Trigonal PbHgF3 from first principles

This crystal was derived from CaHgH3 (R3c; itself made from LiMgH3 by substitution) by replacing H by F, then replacing Ca by Pb.

How was it computed?
Structure relaxed by PBEsol in our DFT code. Relaxed separately: the machine-learned potential PET-MAD-S 1.6.

Computing times, on virtual CPUs of a shared Intel Xeon (Granite Rapids) server
Method | k-points | One run
PBEsol (our DFT code) | 7×7×7 | 36 s on 1 CPU
r2SCAN (our DFT code) | 7×7×7 | 1.7 min on 1 CPU
PET-MAD-S 1.6 | n/a | under 1 s on 1 CPU
One run is the wall time to compute the 10-atom cell from scratch, at fixed geometry with those k-points, plus any analysis of its bands, orbitals and charges, which differs between methods.

The cell's proportions changed by 24% as it relaxed. A machine-learned potential finds that this structure, once disturbed, distorts and gains at least 88 meV per atom. The density of states is a broadened average over interpolated bands, and can be 20% or more from the value at the Fermi level itself.

Where are the atoms?
The crystal is trigonal (R3c). Its primitive cell in JSON:
{"lattice_angstrom": [[3.3279, 1.9214, 4.4724], [-3.3279, 1.9214, 4.4724], [0.0, -3.8427, 4.4724]], "species": ["F", "F", "F", "F", "F", "F", "Pb", "Pb", "Hg", "Hg"], "fractional": [[0.6139, 0.3389, 0.8496], [0.8496, 0.6139, 0.3389], [0.3389, 0.8496, 0.6139], [0.3496, 0.8389, 0.1139], [0.8389, 0.1139, 0.3496], [0.1139, 0.3496, 0.8389], [0.9762, 0.9762, 0.9762], [0.4762, 0.4762, 0.4762], [0.7416, 0.7416, 0.7416], [0.2416, 0.2416, 0.2416]]}

What does the calculation predict?
Formation energy (eV/atom): PBEsol gives −1.622, PET-MAD-S 1.6 gives −1.860
Volume per atom (Å³): PBEsol gives 17.16, PET-MAD-S 1.6 gives 17.41
Bulk modulus (GPa): PET-MAD-S 1.6 gives 45
Density of states at E_F (states/eV per atom): PBEsol gives 0.55

It has no band gap in PBEsol, and the states at the Fermi level are mainly Hg s and F p. Local-orbital PBE in the program CP2K has no result, as it relaxes the crystal to another structure.

What is known of its stability?
At 0 K, PET-MAD-S 1.6 finds it unstable, with imaginary vibration at the zone centre (down to 148i cm⁻¹).